Computed properties of TiNb2C2 (C2/c)

The starting structure is a calculated one from the Alexandria database (agm005844874).

We optimised the atoms and lattice with plane-wave r2SCAN in our DFT code, keeping the symmetry. We then ran the hybrid HSE06 (our DFT code) on the result. For comparison we relaxed it with PBEsol (our DFT code) and the machine-learned potential PET-MAD-S 1.6.

Computing times, on virtual CPUs of a shared AMD EPYC server
Method | k-points | One run
r2SCAN (our DFT code) | 7×7×6 | 53 s on 1 CPU
r2SCAN (VASP) | 7×7×6 | not given
PBEsol (our DFT code) | 7×7×6 | 34 s on 1 CPU
r2SCAN (our DFT code, second run) | 7×7×6 | 82 s on 1 CPU
HSE06 (our DFT code) | 7×7×6 | 59 s on 6 CPUs
PET-MAD-S 1.6 | n/a | under 1 s on 1 CPU
One run is the wall time to compute the 10-atom cell from scratch, at fixed geometry with those k-points, plus any analysis of its bands, orbitals and charges, which differs between methods.

The formation energy's elemental references include diamond-cubic C. HSE06 tends to make a metal's bands too wide and its moments too large, so a GGA is often nearer to measurement. The density of states is a broadened average over interpolated bands, and can be 20% or more from the value at the Fermi level itself.

Property | Method and value
Formation energy (eV/atom) | r2SCAN gives −0.753, PBEsol gives −0.691, PET-MAD-S 1.6 gives −0.752
Volume per atom (Å³) | r2SCAN gives 12.88, PBEsol gives 12.59, PET-MAD-S 1.6 gives 12.83
Bulk modulus (GPa) | PBEsol gives 215
Density of states at E_F (states/eV per atom) | r2SCAN gives 0.58, HSE06 gives 0.50, PBEsol gives 0.59
Shear modulus (GPa) | PBEsol gives 108
Debye temperature from elasticity (K) | PBEsol gives 568

It has no band gap in r2SCAN, and the states at the Fermi level are mainly Nb d and Ti d. It has none in HSE06 either.

At 0 K, PBEsol finds no imaginary vibration at the zone centre, though PET-MAD-S 1.6 finds it unstable, with imaginary vibration at the zone centre (down to 82i cm⁻¹).

The crystal is monoclinic (C2/c). Its primitive cell in extended XYZ format, in Å:
10
Lattice="2.6887 -4.707 -0.0086 2.6887 4.707 -0.0086 -1.7463 0 5.0937" pbc="T T T"
C 0.446 0.778 2.55
C 3.185 -0.778 2.527
C 2.312 0.778 5.073
C 1.319 -0.778 0.003
Ti 1.379 -4.062 3.812
Ti 2.252 4.062 1.265
Nb 1.379 -0.653 3.812
Nb 2.252 0.653 1.265
Nb 1.379 2.37 3.812
Nb 2.252 -2.37 1.265